Relaxed structures from a DFT study of vanadium (V, which isn't a vacancy) on In's site in InN (P63mc)

They can include metastable forms and reference structures, such as a clean host or a free molecule. Learned potentials proposed many of the starting structures, and made any amorphous part.

A periodic cell (In35N36V, charge +2), relaxed in r2SCAN:
72
Lattice="10.6423 0 0 5.3212 9.2165 0 0 0 11.4437" pbc="T T T"
V 10.646 2.05 0.002
In 10.651 8.197 0.006
N 10.643 2.048 1.846
N 3.546 2.05 2.147
N 7.101 2.051 2.146
N 8.871 5.116 2.146
N 12.419 5.114 2.146
N 7.095 8.193 2.145
N 14.198 8.193 2.146
N 5.323 5.119 2.164
N 10.646 8.192 2.167
In 1.791 1.014 2.811
In 8.852 1.013 2.815
In 10.643 4.114 2.817
In 5.324 1.022 2.856
In 3.552 4.097 2.865
In 7.095 4.098 2.865
In 5.324 7.165 2.863
In 8.873 7.169 2.857
In 12.417 7.168 2.856
N 1.768 1.035 4.971
N 5.329 1.034 5.025
N 8.89 1.034 4.974
N 3.551 4.097 5.033
N 7.11 4.096 5.033
N 10.651 4.084 4.976
N 5.331 7.179 5.03
N 8.872 7.169 5.027
N 12.431 7.168 5.025
In 3.546 2.046 5.71
In 7.113 2.046 5.711
In 10.651 2.051 5.697
In 5.331 5.125 5.703
In 8.888 5.119 5.713
In 12.416 5.119 5.711
In 7.104 8.207 5.711
In 10.653 8.197 5.704
In 14.199 8.206 5.71
N 3.531 2.033 7.902
N 7.115 2.033 7.904
N 10.643 2.042 7.859
N 5.324 5.117 7.873
N 8.891 5.106 7.907
N 12.399 5.107 7.904
N 7.097 8.212 7.904
N 10.645 8.189 7.874
N 14.191 8.21 7.902
In 1.748 1.038 8.576
In 5.323 1.013 8.557
In 8.897 1.036 8.577
In 3.555 4.096 8.552
In 7.092 4.096 8.555
In 10.646 4.059 8.573
In 5.323 7.159 8.555
In 8.877 7.17 8.559
In 12.411 7.17 8.558
N 5.328 1.03 10.741
N 3.557 4.099 10.723
N 7.104 4.099 10.724
N 5.329 7.17 10.726
N 8.877 7.171 10.74
N 12.426 7.168 10.741
N 1.543 1.178 10.848
N 9.106 1.164 10.85
N 10.66 3.815 10.845
In 3.554 2.083 11.44
In 7.104 2.081 11.439
In 5.332 5.123 11.439
In 8.851 5.111 11.441
In 12.452 5.107 11.44
In 7.078 8.179 11.44
In 14.223 8.182 11.439

A periodic cell (In69N70V, charge +2), relaxed in r2SCAN:
140
Lattice="10.6423 6.1444 -5.7219 3.5474 12.2887 5.7219 12.4161 -3.0722 5.7219" pbc="T T T"
N 10.643 8.196 -3.879
N 8.884 5.134 -3.577
N 12.413 5.129 -3.578
In 7.098 4.101 -2.882
In 10.647 4.087 -2.867
In 8.861 7.167 -2.903
In 12.426 7.164 -2.91
N 12.398 7.18 -0.754
N 10.645 10.22 -0.752
N 7.098 4.101 -0.715
N 10.649 4.093 -0.702
N 14.205 4.099 -0.701
N 17.792 4.104 -0.702
N 8.889 7.18 -0.748
N 15.963 7.168 -0.715
N 14.193 10.242 -0.712
N 12.416 13.312 -0.714
In 10.639 2.044 -0.007
In 14.185 2.048 -0.01
In 3.525 2.074 -0.016
In 7.074 2.051 -0.026
In 5.326 5.123 -0.023
In 8.874 5.125 -0.025
In 12.422 5.129 -0.026
In 15.985 5.124 -0.018
In 19.538 5.151 -0.008
In 7.101 8.196 -0.025
In 10.645 8.195 0.002
In 14.186 8.193 -0.027
In 17.73 8.197 -0.019
In 8.879 11.267 -0.025
In 12.415 11.262 -0.026
In 15.97 11.269 -0.018
In 14.191 14.329 -0.018
N 7.086 2.05 2.144
N 3.534 2.051 2.138
N 1.769 5.107 2.138
N 5.319 5.119 2.144
N 8.874 5.123 2.145
N 12.418 5.129 2.144
N 19.527 5.127 2.146
N 7.099 8.196 2.145
N 14.185 8.188 2.143
N 21.288 8.186 2.145
N 8.877 11.264 2.145
N 12.41 11.265 2.144
N 5.327 -1.024 2.159
N 10.656 2.038 2.182
N 14.172 2.036 2.18
N 17.742 2.051 2.15
N 15.966 5.117 2.155
N 10.643 8.194 2.161
N 17.735 8.187 2.151
N 15.962 11.265 2.155
N 19.515 11.261 2.152
N 10.642 14.343 2.155
N 14.184 14.341 2.151
N 17.735 14.344 2.153
In 5.319 1.023 2.84
In 8.857 1.031 2.832
In 12.414 0.992 2.837
In 15.97 1.028 2.83
In 3.555 4.101 2.848
In 7.097 4.1 2.836
In 10.649 4.101 2.836
In 14.185 4.098 2.835
In 17.739 4.097 2.84
In 5.325 7.169 2.836
In 15.957 7.17 2.847
In 23.058 7.183 2.815
In 7.101 10.245 2.835
In 14.185 10.238 2.834
In 17.737 10.239 2.839
In 21.287 10.248 2.849
In 8.868 13.31 2.835
In 12.415 13.309 2.848
In 15.962 13.316 2.84
In 19.505 13.31 2.849
In 17.745 16.385 2.848
In 8.868 7.169 2.851
In 12.418 7.172 2.855
In 19.502 7.178 2.856
In 10.646 10.242 2.855
N 8.874 1.024 5.002
N 15.958 1.02 4.999
N 14.167 4.049 5.01
N 7.101 4.094 5.007
N 10.664 4.056 5.011
N 17.742 4.095 5.007
N 5.323 7.174 5.007
N 8.866 7.166 5.02
N 12.417 7.162 5.028
N 15.956 7.156 5.025
N 19.512 7.176 5.02
N 3.551 10.244 5.002
N 10.639 10.243 5.028
N 14.184 10.236 5.01
N 17.742 10.235 5.014
N 7.071 10.278 5.012
N 21.296 10.253 5.021
N 8.818 13.316 5.011
N 12.404 13.312 5.027
N 15.961 13.319 5.014
N 19.515 13.315 5.029
N 23.094 13.355 5.021
N 10.89 -1.905 5.109
N 13.939 -1.903 5.11
N 12.415 0.735 5.107
V 12.416 -1.023 5.716
In 10.629 2.023 5.712
In 14.2 2.016 5.706
In 8.876 5.111 5.703
In 12.416 5.115 5.713
In 15.954 5.1 5.695
In 7.09 8.204 5.703
In 10.639 8.191 5.715
In 14.188 8.196 5.715
In 17.731 8.192 5.713
In 5.292 11.266 5.71
In 8.864 11.267 5.712
In 12.419 11.261 5.716
In 15.962 11.264 5.67
In 19.508 11.261 5.712
In 23.072 11.282 5.705
In 21.292 14.341 5.705
In 24.872 14.345 5.712
N 15.963 11.265 7.846
N 12.418 5.125 7.882
N 15.959 5.111 7.865
N 10.639 8.191 7.887
N 14.193 8.213 7.905
N 17.733 8.21 7.903
N 12.437 11.258 7.906
N 19.491 11.256 7.902
In 14.187 4.095 8.563
In 12.415 7.175 8.568
In 15.963 7.154 8.553
In 10.648 10.237 8.568
In 14.219 10.257 8.562
In 17.707 10.255 8.558

A periodic cell (In35N36V, charge +2), relaxed in HSE06:
72
Lattice="10.6423 0 0 5.3212 9.2165 0 0 0 11.4437" pbc="T T T"
V 10.646 2.049 -0.001
In 10.651 8.196 0.008
N 10.645 2.047 1.831
N 3.549 2.05 2.147
N 7.099 2.051 2.147
N 8.868 5.117 2.146
N 12.421 5.115 2.147
N 7.095 8.19 2.146
N 14.197 8.19 2.146
N 5.324 5.119 2.159
N 10.646 8.191 2.17
In 1.796 1.011 2.805
In 8.849 1.01 2.809
In 10.644 4.118 2.807
In 5.323 1.02 2.861
In 3.554 4.097 2.867
In 7.093 4.098 2.868
In 5.324 7.162 2.865
In 8.874 7.169 2.861
In 12.416 7.168 2.861
N 1.769 1.033 4.965
N 5.33 1.033 5.03
N 8.887 1.033 4.968
N 3.55 4.096 5.031
N 7.109 4.097 5.033
N 10.65 4.086 4.968
N 5.331 7.178 5.03
N 8.873 7.169 5.03
N 12.43 7.169 5.029
In 3.546 2.047 5.71
In 7.112 2.049 5.713
In 10.65 2.051 5.681
In 5.329 5.124 5.705
In 8.885 5.119 5.713
In 12.416 5.118 5.71
In 7.103 8.206 5.71
In 10.651 8.197 5.712
In 14.2 8.205 5.711
N 10.644 2.044 7.845
N 3.531 2.033 7.903
N 7.115 2.033 7.906
N 5.324 5.117 7.876
N 8.892 5.107 7.907
N 12.399 5.108 7.903
N 7.1 8.213 7.904
N 10.645 8.19 7.884
N 14.191 8.21 7.903
In 1.746 1.04 8.566
In 5.323 1.016 8.565
In 8.9 1.038 8.567
In 3.553 4.096 8.553
In 7.094 4.096 8.555
In 10.646 4.057 8.566
In 5.324 7.163 8.555
In 8.876 7.169 8.565
In 12.413 7.169 8.565
N 3.555 4.098 10.726
N 7.105 4.099 10.728
N 5.331 7.173 10.728
N 8.874 7.169 10.748
N 12.429 7.167 10.75
N 5.329 1.034 10.75
N 1.531 1.184 10.845
N 9.117 1.169 10.846
N 10.66 3.801 10.842
In 3.549 2.083 11.442
In 7.11 2.082 11.442
In 5.33 5.124 11.435
In 8.853 5.106 11.442
In 12.449 5.103 11.442
In 7.077 8.183 11.441
In 14.226 8.185 11.441

A periodic cell (In35N36V, charge +1, net moment 1 μB), relaxed in HSE06:
72
Lattice="10.6423 0 0 5.3212 9.2165 0 0 0 11.4437" pbc="T T T"
V 10.648 2.047 -0.001
In 12.448 5.105 0
In 10.648 8.196 0.007
N 10.644 2.049 1.83
N 3.548 2.052 2.147
N 7.101 2.053 2.146
N 8.87 5.115 2.145
N 12.419 5.115 2.148
N 7.094 8.191 2.143
N 14.198 8.193 2.146
N 5.324 5.119 2.165
N 10.647 8.193 2.17
In 1.795 1.011 2.805
In 8.851 1.013 2.81
In 10.643 4.116 2.811
In 5.325 1.023 2.857
In 3.553 4.097 2.869
In 7.096 4.097 2.867
In 5.325 7.164 2.865
In 8.874 7.168 2.856
In 12.417 7.169 2.858
N 1.769 1.032 4.965
N 5.328 1.033 5.026
N 8.888 1.032 4.97
N 3.549 4.098 5.035
N 7.109 4.097 5.035
N 10.649 4.084 4.971
N 5.328 7.177 5.031
N 8.873 7.169 5.025
N 12.429 7.168 5.026
In 3.546 2.047 5.709
In 7.111 2.047 5.711
In 10.651 2.05 5.686
In 5.33 5.124 5.707
In 8.886 5.12 5.712
In 12.414 5.119 5.713
In 7.103 8.204 5.71
In 10.651 8.196 5.706
In 14.198 8.205 5.712
N 10.647 2.045 7.849
N 3.533 2.036 7.902
N 7.117 2.036 7.904
N 5.324 5.118 7.877
N 8.893 5.108 7.906
N 12.399 5.108 7.906
N 7.099 8.213 7.903
N 10.646 8.192 7.877
N 14.193 8.213 7.906
In 1.75 1.039 8.57
In 5.323 1.015 8.562
In 8.901 1.04 8.569
In 3.554 4.097 8.557
In 7.095 4.098 8.557
In 10.645 4.058 8.572
In 5.325 7.162 8.557
In 8.878 7.171 8.562
In 12.412 7.17 8.562
N 5.329 1.031 10.745
N 3.553 4.098 10.729
N 7.103 4.099 10.728
N 5.328 7.172 10.728
N 8.876 7.169 10.742
N 12.425 7.168 10.745
N 1.53 1.18 10.843
N 9.12 1.166 10.845
N 10.658 3.8 10.85
In 3.551 2.079 11.441
In 7.108 2.08 11.44
In 5.329 5.123 11.44
In 8.85 5.108 11.441
In 7.079 8.179 11.438
In 14.223 8.182 11.441

A periodic cell (In35N36V, charge +2), relaxed in DD-RSH-CAM:
72
Lattice="10.6423 0 0 5.3212 9.2165 0 0 0 11.4437" pbc="T T T"
V 10.646 2.05 -0.001
In 8.854 5.104 -0.001
In 10.651 8.196 0.009
N 10.644 2.048 1.822
N 3.55 2.05 2.147
N 7.098 2.052 2.148
N 8.867 5.118 2.147
N 12.422 5.115 2.147
N 7.095 8.189 2.146
N 14.197 8.189 2.147
N 5.324 5.118 2.16
N 10.646 8.191 2.171
In 1.794 1.012 2.8
In 8.851 1.011 2.804
In 10.644 4.116 2.803
In 5.323 1.021 2.861
In 3.554 4.097 2.867
In 7.093 4.098 2.868
In 5.324 7.162 2.865
In 8.874 7.169 2.861
In 12.417 7.167 2.861
N 1.77 1.034 4.963
N 5.33 1.033 5.031
N 8.887 1.033 4.965
N 3.55 4.096 5.032
N 7.109 4.097 5.034
N 10.65 4.087 4.965
N 5.331 7.178 5.031
N 8.873 7.17 5.031
N 12.43 7.169 5.03
In 3.546 2.047 5.709
In 7.113 2.049 5.712
In 10.65 2.051 5.678
In 5.329 5.124 5.706
In 8.886 5.119 5.712
In 12.416 5.118 5.71
In 7.103 8.207 5.71
In 10.651 8.197 5.712
In 14.2 8.205 5.71
N 10.643 2.043 7.841
N 3.53 2.032 7.903
N 7.115 2.033 7.907
N 5.323 5.117 7.876
N 8.892 5.107 7.908
N 12.398 5.107 7.904
N 7.099 8.213 7.904
N 10.645 8.19 7.885
N 14.191 8.211 7.904
In 1.744 1.041 8.567
In 5.323 1.016 8.566
In 8.902 1.038 8.568
In 3.552 4.095 8.554
In 7.094 4.096 8.556
In 10.646 4.054 8.566
In 5.324 7.163 8.555
In 8.876 7.169 8.566
In 12.413 7.169 8.566
N 3.555 4.098 10.726
N 7.105 4.1 10.728
N 5.331 7.172 10.728
N 8.873 7.169 10.75
N 5.329 1.034 10.752
N 1.523 1.188 10.847
N 9.126 1.173 10.848
N 10.66 3.793 10.844
N 12.43 7.167 10.751
In 3.546 2.084 11.442
In 7.113 2.083 11.442
In 5.33 5.124 11.435
In 12.448 5.1 11.442
In 7.075 8.186 11.442
In 14.228 8.187 11.441

A periodic cell (In35N36V, charge +1, net moment 1 μB), relaxed in DD-RSH-CAM:
72
Lattice="10.6423 0 0 5.3212 9.2165 0 0 0 11.4437" pbc="T T T"
V 10.648 2.047 0
In 12.447 5.102 0
In 10.648 8.196 0.008
N 10.644 2.048 1.821
N 3.549 2.052 2.148
N 7.101 2.053 2.146
N 8.87 5.116 2.146
N 12.42 5.115 2.149
N 7.094 8.19 2.144
N 14.198 8.192 2.147
N 5.324 5.118 2.166
N 10.646 8.193 2.171
In 1.794 1.012 2.801
In 8.851 1.013 2.806
In 10.643 4.115 2.807
In 5.325 1.023 2.857
In 3.552 4.097 2.869
In 7.096 4.097 2.867
In 5.325 7.164 2.865
In 8.873 7.168 2.856
In 12.417 7.169 2.858
N 1.769 1.032 4.963
N 5.328 1.033 5.027
N 8.888 1.033 4.968
N 3.549 4.098 5.036
N 7.109 4.097 5.035
N 10.649 4.085 4.968
N 5.329 7.177 5.032
N 8.873 7.169 5.026
N 12.429 7.168 5.027
In 3.546 2.046 5.709
In 7.112 2.047 5.711
In 10.651 2.05 5.684
In 5.33 5.124 5.707
In 8.886 5.119 5.712
In 12.414 5.119 5.712
In 7.103 8.205 5.71
In 10.652 8.196 5.707
In 14.198 8.205 5.712
N 10.647 2.045 7.846
N 3.532 2.035 7.903
N 7.117 2.035 7.905
N 5.324 5.118 7.877
N 8.893 5.108 7.907
N 12.398 5.107 7.906
N 7.098 8.213 7.904
N 10.646 8.191 7.878
N 14.192 8.214 7.906
In 1.747 1.04 8.57
In 5.323 1.015 8.562
In 8.903 1.041 8.57
In 3.554 4.097 8.557
In 7.095 4.098 8.557
In 10.645 4.055 8.571
In 5.324 7.162 8.557
In 8.878 7.171 8.563
In 12.412 7.17 8.562
N 5.329 1.031 10.746
N 3.553 4.098 10.729
N 7.102 4.099 10.728
N 5.328 7.171 10.729
N 8.875 7.169 10.743
N 12.426 7.168 10.747
N 1.523 1.185 10.846
N 9.129 1.172 10.848
N 10.658 3.791 10.851
In 3.549 2.081 11.442
In 7.11 2.082 11.441
In 5.329 5.123 11.441
In 8.851 5.106 11.441
In 7.076 8.181 11.439
In 14.226 8.184 11.442
